Relaxed structures from a DFT study of 3C-SiC (F-43m) with In on 1.56% of the Si sites (7.6×10²⁰ cm⁻³); periodic array of neutral dopants, at the undoped r2SCAN lattice

They can include metastable forms, forms that only their symmetry keeps from distorting, and reference structures, such as a clean host or a free molecule. Many lattices were held, and may come from another functional.

A doped cell (64 C, 1 In and 63 Si atoms), relaxed in r2SCAN on the undoped crystal's lattice:
128
Lattice="0 8.7134 8.7134 8.7134 0 8.7134 8.7134 8.7134 0" pbc="T T T"
In 0 0 0
Si 2.202 2.202 0.011
Si 6.512 6.512 0.011
C 3.287 3.287 1.092
C 5.426 5.426 1.092
C 1.225 1.225 1.225
C 7.488 7.488 1.225
Si 2.202 0.011 2.202
Si 0.011 2.202 2.202
Si 4.359 2.18 2.18
Si 2.18 4.359 2.18
Si 6.533 4.354 2.18
Si 4.354 6.533 2.18
Si 8.702 6.512 2.202
Si 6.512 8.702 2.202
C 3.287 1.092 3.287
C 1.092 3.287 3.287
C 5.445 3.268 3.268
C 3.268 5.445 3.268
C 7.621 5.426 3.287
C 5.426 7.621 3.287
C 9.802 7.624 3.267
C 7.624 9.802 3.267
Si 2.18 2.18 4.359
Si 6.533 2.18 4.354
Si 4.357 4.357 4.357
Si 2.18 6.533 4.354
Si 6.533 6.533 4.359
Si 10.892 6.535 4.357
Si 8.713 8.713 4.355
Si 6.535 10.892 4.357
C 5.426 1.092 5.426
C 3.268 3.268 5.445
C 7.621 3.287 5.426
C 1.092 5.426 5.426
C 5.445 5.445 5.445
C 9.804 5.446 5.446
C 3.287 7.621 5.426
C 7.624 7.624 5.445
C 11.981 7.623 5.446
C 5.446 9.804 5.446
C 9.803 9.803 5.445
C 7.623 11.981 5.446
Si 6.512 0.011 6.512
Si 4.354 2.18 6.533
Si 8.702 2.202 6.512
Si 2.18 4.354 6.533
Si 6.533 4.359 6.533
Si 10.892 4.357 6.535
Si 0.011 6.512 6.512
Si 4.359 6.533 6.533
Si 8.713 6.535 6.535
Si 13.07 6.535 6.535
Si 2.202 8.702 6.512
Si 6.535 8.713 6.535
Si 10.892 8.713 6.535
Si 4.357 10.892 6.535
Si 8.713 10.892 6.535
Si 6.535 13.07 6.535
C 7.488 1.225 7.488
C 1.225 7.488 7.488
C 5.426 3.287 7.621
C 9.802 3.267 7.624
C 3.287 5.426 7.621
C 7.624 5.445 7.624
C 11.981 5.446 7.623
C 5.445 7.624 7.624
C 9.803 7.624 7.624
C 14.159 7.624 7.624
C 3.267 9.802 7.624
C 7.624 9.803 7.624
C 11.981 9.803 7.624
C 5.446 11.981 7.623
C 9.803 11.981 7.624
C 7.624 14.159 7.624
Si 6.512 2.202 8.702
Si 8.713 4.355 8.713
Si 2.202 6.512 8.702
Si 6.535 6.535 8.713
Si 10.892 6.535 8.713
Si 4.355 8.713 8.713
Si 8.713 8.713 8.713
Si 13.072 8.713 8.713
Si 6.535 10.892 8.713
Si 10.892 10.892 8.713
Si 8.713 13.072 8.713
Si 13.07 13.07 8.715
C 7.624 3.267 9.802
C 5.446 5.446 9.804
C 9.803 5.445 9.803
C 3.267 7.624 9.802
C 7.624 7.624 9.803
C 11.981 7.624 9.803
C 5.445 9.803 9.803
C 9.803 9.803 9.803
C 14.159 9.802 9.802
C 7.624 11.981 9.803
C 11.981 11.981 9.804
C 9.802 14.159 9.802
Si 6.535 4.357 10.892
Si 4.357 6.535 10.892
Si 8.713 6.535 10.892
Si 6.535 8.713 10.892
Si 10.892 8.713 10.892
Si 8.713 10.892 10.892
Si 13.07 10.892 10.892
Si 10.892 13.07 10.892
C 7.623 5.446 11.981
C 5.446 7.623 11.981
C 9.803 7.624 11.981
C 7.624 9.803 11.981
C 11.981 9.804 11.981
C 9.804 11.981 11.981
C 14.159 11.981 11.981
C 11.981 14.159 11.981
Si 6.535 6.535 13.07
Si 8.713 8.713 13.072
Si 13.07 8.715 13.07
Si 10.892 10.892 13.07
Si 8.715 13.07 13.07
Si 13.07 13.07 13.07
Si 17.425 13.07 13.07
Si 13.07 17.425 13.07
C 7.624 7.624 14.159
C 9.802 9.802 14.159
C 11.981 11.981 14.159
C 14.159 14.159 14.159
Si 13.07 13.07 17.425

A doped cell (64 C, 1 In and 63 Si atoms, net moment 0.9 μB), relaxed in r2SCAN on the undoped crystal's lattice:
128
Lattice="0 8.7134 8.7134 8.7134 0 8.7134 8.7134 8.7134 0" pbc="T T T"
In 0 0 0
Si 2.203 2.203 0.01
Si 6.511 6.511 0.01
C 3.287 3.287 1.093
C 5.426 5.426 1.093
C 1.226 1.226 1.226
C 7.487 7.487 1.226
Si 2.203 0.01 2.203
Si 0.01 2.203 2.203
Si 4.36 2.18 2.18
Si 2.18 4.36 2.18
Si 6.533 4.354 2.18
Si 4.354 6.533 2.18
Si 8.703 6.511 2.203
Si 6.511 8.703 2.203
C 3.287 1.093 3.287
C 1.093 3.287 3.287
C 5.445 3.268 3.268
C 3.268 5.445 3.268
C 7.62 5.426 3.287
C 5.426 7.62 3.287
C 9.802 7.624 3.268
C 7.624 9.802 3.268
Si 2.18 2.18 4.36
Si 6.533 2.18 4.354
Si 4.357 4.357 4.357
Si 2.18 6.533 4.354
Si 6.533 6.533 4.36
Si 10.892 6.535 4.357
Si 8.713 8.713 4.356
Si 6.535 10.892 4.357
C 5.426 1.093 5.426
C 3.268 3.268 5.445
C 7.62 3.287 5.426
C 1.093 5.426 5.426
C 5.445 5.445 5.445
C 9.804 5.446 5.446
C 3.287 7.62 5.426
C 7.624 7.624 5.446
C 11.981 7.623 5.446
C 5.446 9.804 5.446
C 9.803 9.803 5.446
C 7.623 11.981 5.446
Si 6.511 0.01 6.511
Si 4.354 2.18 6.533
Si 8.703 2.203 6.511
Si 2.18 4.354 6.533
Si 6.533 4.36 6.533
Si 10.892 4.357 6.535
Si 0.01 6.511 6.511
Si 4.36 6.533 6.533
Si 8.714 6.534 6.534
Si 13.07 6.535 6.535
Si 2.203 8.703 6.511
Si 6.534 8.714 6.534
Si 10.892 8.713 6.534
Si 4.357 10.892 6.535
Si 8.713 10.892 6.534
Si 6.535 13.07 6.535
C 7.487 1.226 7.487
C 1.226 7.487 7.487
C 5.426 3.287 7.62
C 9.802 3.268 7.624
C 3.287 5.426 7.62
C 7.624 5.446 7.624
C 11.981 5.446 7.623
C 5.446 7.624 7.624
C 9.802 7.624 7.624
C 14.159 7.624 7.624
C 3.268 9.802 7.624
C 7.624 9.802 7.624
C 11.98 9.803 7.624
C 5.446 11.981 7.623
C 9.803 11.98 7.624
C 7.624 14.159 7.624
Si 6.511 2.203 8.703
Si 8.713 4.356 8.713
Si 2.203 6.511 8.703
Si 6.534 6.534 8.714
Si 10.892 6.534 8.713
Si 4.356 8.713 8.713
Si 8.713 8.713 8.713
Si 13.071 8.713 8.713
Si 6.534 10.892 8.713
Si 10.892 10.892 8.714
Si 8.713 13.071 8.713
Si 13.07 13.07 8.716
C 7.624 3.268 9.802
C 5.446 5.446 9.804
C 9.803 5.446 9.803
C 3.268 7.624 9.802
C 7.624 7.624 9.802
C 11.98 7.624 9.803
C 5.446 9.803 9.803
C 9.802 9.802 9.802
C 14.159 9.802 9.802
C 7.624 11.98 9.803
C 11.981 11.981 9.804
C 9.802 14.159 9.802
Si 6.535 4.357 10.892
Si 4.357 6.535 10.892
Si 8.713 6.534 10.892
Si 6.534 8.713 10.892
Si 10.892 8.714 10.892
Si 8.714 10.892 10.892
Si 13.07 10.892 10.892
Si 10.892 13.07 10.892
C 7.623 5.446 11.981
C 5.446 7.623 11.981
C 9.803 7.624 11.98
C 7.624 9.803 11.98
C 11.981 9.804 11.981
C 9.804 11.981 11.981
C 14.159 11.981 11.981
C 11.981 14.159 11.981
Si 6.535 6.535 13.07
Si 8.713 8.713 13.071
Si 13.07 8.716 13.07
Si 10.892 10.892 13.07
Si 8.716 13.07 13.07
Si 13.07 13.07 13.07
Si 17.424 13.07 13.07
Si 13.07 17.424 13.07
C 7.624 7.624 14.159
C 9.802 9.802 14.159
C 11.981 11.981 14.159
C 14.159 14.159 14.159
Si 13.07 13.07 17.424
